Relaxed structures: Ti3GeO8

One point defect at a time was put into Ti3GeO8: O vacancy (site 2 of 4); Ge-on-Ti antisite (site 1 of 3); Ge-on-Ti antisite (site 3 of 3). The perfect cell has 24 atoms. Its lattice was held, and the atoms relaxed.

A neutral O vacancy (site 2 of 4) in Ti3GeO8 (P2), 24-atom cell, relaxed in HSE06:
23
Lattice="-4.4726 0 -4.8345 4.5068 0 -4.8661 -4.4897 -5.4293 0.0158" pbc="T T T"
O -3.468 -4.744 -8.848
O -1.028 -0.558 -8.063
Ti -2.1 -2.065 -7.352
Ge -4.473 -4.509 -7.256
O -3.317 -3.299 -6.471
O 1.013 -0.55 -6.486
O -1.038 -4.767 -5.666
O -5.511 -4.748 -5.716
O -1.26 -2.031 -5.657
Ti -6.748 -3.648 -4.862
Ti -2.206 -3.682 -4.823
Ti -0.021 -0.905 -4.847
Ti -4.6 -0.921 -4.733
O 1.221 -2.034 -4.06
O -3.467 -4.772 -3.977
O -3.261 -2.011 -4.05
O -5.686 -3.294 -3.3
O -1.192 -3.338 -3.233
O -0.997 -0.605 -3.232
Ti -2.28 -1.766 -2.453
Ge -4.051 -4.968 -2.197
O -3.301 -3.329 -1.613
O -1.228 -2.023 -0.851

A neutral O vacancy (site 2 of 4) in Ti3GeO8 (P2), 24-atom cell, relaxed in PBEsol:
23
Lattice="-4.4847 0 -4.8437 4.5167 0 -4.8732 -4.5007 -5.4419 0.0148" pbc="T T T"
O -3.477 -4.757 -8.873
O -1.042 -0.558 -8.073
Ti -2.098 -2.081 -7.365
Ge -4.486 -4.515 -7.269
O -3.331 -3.293 -6.481
O 1.018 -0.544 -6.496
O -5.533 -4.76 -5.726
O -1.048 -4.782 -5.676
O -1.265 -2.03 -5.668
Ti -6.762 -3.658 -4.87
Ti -2.214 -3.687 -4.83
Ti -0.019 -0.912 -4.849
Ti -4.619 -0.929 -4.735
O -3.27 -2.018 -4.061
O 1.233 -2.04 -4.06
O -3.474 -4.783 -4
O -5.677 -3.323 -3.301
O -1.194 -3.338 -3.242
O -1.005 -0.608 -3.244
Ti -2.297 -1.777 -2.455
Ge -4.072 -4.977 -2.201
O -3.312 -3.315 -1.613
O -1.225 -2.031 -0.857

A neutral O vacancy (site 2 of 4) in Ti3GeO8 (P2), 24-atom cell, relaxed in r2SCAN:
23
Lattice="-4.4844 0 -4.8457 4.5245 0 -4.8828 -4.5045 -5.4514 0.0185" pbc="T T T"
O -3.473 -4.763 -8.867
O -1.029 -0.556 -8.084
Ti -2.099 -2.076 -7.371
Ge -4.484 -4.527 -7.275
O -3.33 -3.31 -6.491
O 1.023 -0.545 -6.505
O -5.526 -4.765 -5.734
O -1.038 -4.786 -5.691
O -1.26 -2.037 -5.672
Ti -6.766 -3.67 -4.87
Ti -0.016 -0.909 -4.858
Ti -2.211 -3.698 -4.834
Ti -4.614 -0.928 -4.746
O -3.27 -2.023 -4.064
O 1.23 -2.044 -4.073
O -3.474 -4.79 -3.985
O -5.689 -3.315 -3.302
O -1.187 -3.352 -3.241
O -1.001 -0.603 -3.24
Ti -2.291 -1.775 -2.457
Ge -4.072 -4.982 -2.198
O -3.319 -3.338 -1.617
O -1.231 -2.036 -0.853

A neutral Ge-on-Ti antisite (site 1 of 3) in Ti3GeO8 (P2), 24-atom cell, relaxed in HSE06:
24
Lattice="-4.4726 0 -4.8345 4.5068 0 -4.8661 -4.4897 -5.4293 0.0158" pbc="T T T"
O -3.465 -4.781 -8.821
O -1.015 -0.614 -8.078
Ge -4.47 -4.551 -7.262
Ge -2.219 -1.851 -7.268
O -3.27 -3.325 -6.47
O -3.423 -0.614 -6.457
O 1.045 -0.58 -6.453
O -5.468 -4.757 -5.69
O -0.974 -4.781 -5.714
O -1.24 -2.047 -5.697
Ti 0.017 -0.967 -4.85
Ti -6.717 -3.698 -4.83
Ti -2.228 -3.698 -4.839
Ti -4.473 -0.966 -4.835
O -3.477 -4.757 -3.979
O -3.232 -2.081 -4.024
O 1.275 -2.047 -4.003
O -5.675 -3.325 -3.199
O -1.169 -3.343 -3.244
O -1.011 -0.58 -3.248
Ge -4.475 -4.551 -2.407
Ti -2.236 -1.813 -2.417
O -3.304 -3.343 -1.59
O -1.241 -2.081 -0.811

A neutral Ge-on-Ti antisite (site 1 of 3) in Ti3GeO8 (P2), 24-atom cell, relaxed in PBEsol:
24
Lattice="-4.4847 0 -4.8437 4.5167 0 -4.8732 -4.5007 -5.4419 0.0148" pbc="T T T"
O -3.472 -4.796 -8.841
O -1.02 -0.607 -8.099
Ge -4.478 -4.559 -7.274
Ge -2.226 -1.857 -7.28
O -3.281 -3.325 -6.473
O -3.433 -0.607 -6.462
O 1.052 -0.577 -6.459
O -5.486 -4.774 -5.699
O -0.981 -4.796 -5.72
O -1.243 -2.056 -5.703
Ti 0.016 -0.977 -4.858
Ti -6.74 -3.712 -4.847
Ti -2.23 -3.712 -4.84
Ti -4.485 -0.98 -4.844
O -3.484 -4.774 -3.988
O -3.24 -2.092 -4.029
O 1.275 -2.056 -4.014
O -1.168 -3.34 -3.25
O -1.02 -0.577 -3.258
O -5.689 -3.325 -3.214
Ge -4.491 -4.559 -2.413
Ti -2.242 -1.815 -2.422
O -3.317 -3.34 -1.593
O -1.244 -2.092 -0.814

A neutral Ge-on-Ti antisite (site 1 of 3) in Ti3GeO8 (P2), 24-atom cell, relaxed in r2SCAN:
24
Lattice="-4.4844 0 -4.8457 4.5245 0 -4.8828 -4.5045 -5.4514 0.0185" pbc="T T T"
O -3.471 -4.801 -8.84
O -1.017 -0.614 -8.099
Ge -4.48 -4.569 -7.279
Ge -2.222 -1.859 -7.287
O -3.28 -3.336 -6.489
O -3.428 -0.614 -6.475
O 1.056 -0.575 -6.471
O -5.483 -4.777 -5.708
O -0.973 -4.801 -5.734
O -1.242 -2.055 -5.715
Ti -2.232 -3.718 -4.851
Ti 0.02 -0.975 -4.864
Ti -6.737 -3.718 -4.84
Ti -4.484 -0.973 -4.846
O -3.486 -4.777 -3.984
O -3.241 -2.093 -4.035
O 1.282 -2.055 -4.013
O -1.163 -3.355 -3.252
O -1.015 -0.575 -3.257
O -5.689 -3.336 -3.203
Ge -4.489 -4.569 -2.412
Ti -2.242 -1.819 -2.423
O -3.321 -3.355 -1.594
O -1.244 -2.093 -0.811

A neutral Ge-on-Ti antisite (site 3 of 3) in Ti3GeO8 (P2), 24-atom cell, relaxed in HSE06:
24
Lattice="-4.4726 0 -4.8345 4.5068 0 -4.8661 -4.4897 -5.4293 0.0158" pbc="T T T"
O -3.418 -4.775 -8.852
O -0.972 -0.574 -8.095
Ge -4.464 -4.526 -7.26
Ti -2.23 -1.806 -7.264
O -3.287 -3.341 -6.451
O -3.461 -0.608 -6.455
O 1.023 -0.574 -6.456
O -5.51 -4.775 -5.667
O -0.997 -4.781 -5.724
O -1.22 -2.088 -5.676
Ti -0.006 -0.938 -4.865
Ti -2.228 -3.703 -4.842
Ge -6.717 -3.626 -4.827
Ti -4.45 -0.938 -4.82
O 1.269 -2.107 -4.067
O -3.458 -4.781 -3.961
O -3.236 -2.088 -4.009
O -5.677 -3.362 -3.244
O -1.169 -3.341 -3.234
O -0.994 -0.608 -3.23
Ge -4.481 -4.534 -2.409
Ti -2.226 -1.806 -2.42
O -3.286 -3.362 -1.575
O -1.252 -2.107 -0.783

A neutral Ge-on-Ti antisite (site 3 of 3) in Ti3GeO8 (P2), 24-atom cell, relaxed in PBEsol:
24
Lattice="-4.4847 0 -4.8437 4.5167 0 -4.8732 -4.5007 -5.4419 0.0148" pbc="T T T"
O -3.424 -4.798 -8.868
O -0.978 -0.57 -8.113
Ge -4.477 -4.529 -7.273
Ti -2.233 -1.805 -7.266
O -3.299 -3.336 -6.458
O -3.47 -0.602 -6.459
O 1.026 -0.57 -6.462
O -5.529 -4.798 -5.678
O -1.008 -4.8 -5.732
O -1.22 -2.104 -5.687
Ti -2.234 -3.718 -4.851
Ti 0 -0.953 -4.872
Ge -6.735 -3.639 -4.836
Ti -4.469 -0.953 -4.83
O 1.273 -2.115 -4.067
O -3.461 -4.8 -3.97
O -3.248 -2.104 -4.016
O -5.684 -3.354 -3.25
O -1.17 -3.336 -3.244
O -0.999 -0.602 -3.243
Ge -4.493 -4.541 -2.414
Ti -2.236 -1.805 -2.436
O -3.302 -3.354 -1.579
O -1.257 -2.115 -0.792

A neutral Ge-on-Ti antisite (site 3 of 3) in Ti3GeO8 (P2), 24-atom cell, relaxed in r2SCAN:
24
Lattice="-4.4844 0 -4.8457 4.5245 0 -4.8828 -4.5045 -5.4514 0.0185" pbc="T T T"
O -3.419 -4.794 -8.874
O -0.97 -0.569 -8.117
Ge -4.474 -4.543 -7.278
Ti -2.232 -1.812 -7.283
O -3.301 -3.353 -6.468
O -3.468 -0.606 -6.472
O 1.031 -0.569 -6.476
O -5.53 -4.794 -5.681
O -1 -4.803 -5.745
O -1.218 -2.102 -5.691
Ti -2.232 -3.724 -4.855
Ti -0.003 -0.944 -4.878
Ge -6.737 -3.643 -4.836
Ti -4.462 -0.944 -4.831
O 1.277 -2.12 -4.082
O -3.465 -4.803 -3.965
O -3.246 -2.102 -4.019
O -5.688 -3.375 -3.251
O -1.164 -3.353 -3.242
O -0.996 -0.606 -3.238
Ge -4.494 -4.552 -2.414
Ti -2.233 -1.812 -2.427
O -3.301 -3.375 -1.577
O -1.257 -2.12 -0.782
